Relaxed structures: GeTe

In GeTe, one Te atom in 16 was replaced by Sb or Bi. All runs used one cell of 32 atoms, in which the atoms and the lattice relaxed.

Sb substituting for Te in GeTe (R3m), 1 in 16, relaxed in PBE (GPAW):
{"group": "R3m", "cell": {"a": 16.819, "c": 10.856}, "sites": [["Ge", "3a", 0, 0, 0.0055], ["Ge", "9b", 0.0819, 0.1638, 0.6684], ["Ge", "9b", 0.1623, 0.0812, 0.3427], ["Ge", "9b", 0.1667, 0.3334, 0.3384], ["Ge", "18c", 0.0839, 0.4166, 0.6709], ["Sb", "3a", 0, 0, 0.482], ["Te", "9b", 0.0003, 0.5002, 0.4733], ["Te", "9b", 0.0835, 0.1669, 0.1408], ["Te", "9b", 0.1664, 0.0832, 0.8072], ["Te", "18c", 0.0834, 0.4164, 0.1398]]}

Bi substituting for Te in GeTe (R3m), 1 in 16, relaxed in PBE (GPAW):
{"group": "R3m", "cell": {"a": 16.855, "c": 10.885}, "sites": [["Bi", "3a", 0, 0, 0.4819], ["Ge", "3a", 0, 0, 0.0064], ["Ge", "9b", 0.0825, 0.165, 0.6716], ["Ge", "9b", 0.1668, 0.3335, 0.3386], ["Ge", "9b", 0.1669, 0.0834, 0.339], ["Ge", "18c", 0.0841, 0.4168, 0.671], ["Te", "9b", 0.0835, 0.1671, 0.1405], ["Te", "9b", 0.1665, 0.0832, 0.8078], ["Te", "9b", 0.167, 0.3339, 0.8078], ["Te", "18c", 0.083, 0.4158, 0.1389]]}
